Relaxed structures: AuSnBi

In AuSnBi, every Sn atom was replaced by Mg, Ge or Pb. Each began in the structure of AuSnBi, and the atoms and the lattice relaxed within its symmetry.

AuSnBi (P3m1), relaxed in OFR2 (VASP):
{"group": "P3m1", "cell": {"a": 4.193, "c": 5.087}, "sites": [["Au", "1a", 0, 0, 0.0015], ["Bi", "1c", "2/3", "1/3", 0.6993], ["Sn", "1b", "1/3", "2/3", 0.2619]]}

AuMgBi (P3m1), unstable to distortion according to a learned potential, relaxed in PBEsol (VASP):
{"group": "P3m1", "cell": {"a": 4.582, "c": 3.832}, "sites": [["Au", "1a", 0, 0, 0.0397], ["Bi", "1c", "2/3", "1/3", 0.7071], ["Mg", "1b", "1/3", "2/3", 0.2159]]}

AuMgBi (P3m1), unstable to distortion according to a learned potential, relaxed in OFR2 (VASP):
{"group": "P3m1", "cell": {"a": 4.552, "c": 3.89}, "sites": [["Au", "1a", 0, 0, 0.0368], ["Bi", "1c", "2/3", "1/3", 0.7105], ["Mg", "1b", "1/3", "2/3", 0.2154]]}

AuGeBi (P3m1), relaxed in PBEsol (VASP):
{"group": "P3m1", "cell": {"a": 4.269, "c": 4.399}, "sites": [["Au", "1a", 0, 0, 0.0529], ["Bi", "1c", "2/3", "1/3", 0.6929], ["Ge", "1b", "1/3", "2/3", 0.217]]}

AuPbBi (P3m1), relaxed in OFR2 (VASP):
{"group": "P3m1", "cell": {"a": 4.388, "c": 5.064}, "sites": [["Au", "1a", 0, 0, 0.9766], ["Bi", "1c", "2/3", "1/3", 0.7342], ["Pb", "1b", "1/3", "2/3", 0.2519]]}

AuPbBi (P3m1), held on the lattice of AuSnBi, relaxed in PBEsol (VASP):
{"group": "P3m1", "cell": {"a": 4.205, "c": 5.068}, "sites": [["Au", "1a", 0, 0, 0.9832], ["Bi", "1c", "2/3", "1/3", 0.7081], ["Pb", "1b", "1/3", "2/3", 0.2714]]}

AuPbBi (P3m1), held on the lattice of AuSnBi, relaxed in OFR2 (VASP):
{"group": "P3m1", "cell": {"a": 4.193, "c": 5.087}, "sites": [["Au", "1a", 0, 0, 0.9832], ["Bi", "1c", "2/3", "1/3", 0.7063], ["Pb", "1b", "1/3", "2/3", 0.2732]]}
